Monoclinic Cu4Sb4Se3STe4 from first principles

This crystal was derived from CuBiSeTe (R-3m) by replacing Bi by Sb, then replacing 25% of the Se by S in an ordered pattern.

Method
We optimised the atoms and lattice with plane-wave rev-vdW-DF2 in VASP, keeping the symmetry. We then ran the hybrid HSE06+D3(BJ) (VASP) on the result. For comparison we relaxed it with the machine-learned potential MACE-MPA-0+D3(BJ).

Computing times, on virtual CPUs of a shared Intel Xeon server
Method | k-points | One run
rev-vdW-DF2 (VASP) | 6×3×2 | 4.5 min on 12 CPUs
r2SCAN+D3(BJ) (VASP) | 6×3×2 | 9.3 min on 4 CPUs
HSE06+D3(BJ) (VASP) | 3×2×1 | 4.1 min on 8 CPUs
HSEsol (VASP) | 3×2×1 | 3.2 min on 8 CPUs
MACE-MPA-0+D3(BJ) | n/a | under 1 s on 1 CPU
One run is the wall time to compute the 16-atom cell from scratch, at fixed geometry with those k-points, plus any analysis of its bands, orbitals and charges, which differs between methods.

Spin-orbit coupling is left out of the properties listed below, though the crystal holds Sb and Te. The formation energy's elemental references include the S8 molecule.

Structure
The crystal is monoclinic (Pm). Its primitive cell in POSCAR format:
Cu4Sb4Se3STe4
1.0
-2.0826 -3.6071 0
-6.236 3.6004 -0.007
2.0671 -1.1934 -13.6463
Cu S Se Te Sb
4 1 3 4 4
Direct
0 0.683 0.055
0.5 0.1873 0.0561
0 0.3164 0.9479
0.5 0.8142 0.9447
0 0.7953 0.3836
0.5 0.2963 0.3961
0 0.2013 0.6041
0.5 0.7039 0.604
0.5 0.1231 0.8652
0 0.6206 0.8638
0.5 0.8785 0.136
0 0.38 0.1397
0 0.9052 0.7105
0.5 0.4045 0.71
0 0.0898 0.2914
0.5 0.6006 0.2918

Properties
Property | Method and value
Band gap (eV) | rev-vdW-DF2 gives 0.27, HSE06+D3(BJ) gives 0.84
Formation energy (eV/atom) | rev-vdW-DF2 gives −0.107, MACE-MPA-0+D3(BJ) gives −0.113
Volume per atom (Å³) | rev-vdW-DF2 gives 25.58, MACE-MPA-0+D3(BJ) gives 24.51
Bulk modulus (GPa) | MACE-MPA-0+D3(BJ) gives 45

The rev-vdW-DF2 gap is so narrow that the bands may be crossed or inverted.

Stability
At 0 K, MACE-MPA-0+D3(BJ) finds no imaginary vibration in a supercell of 32 atoms.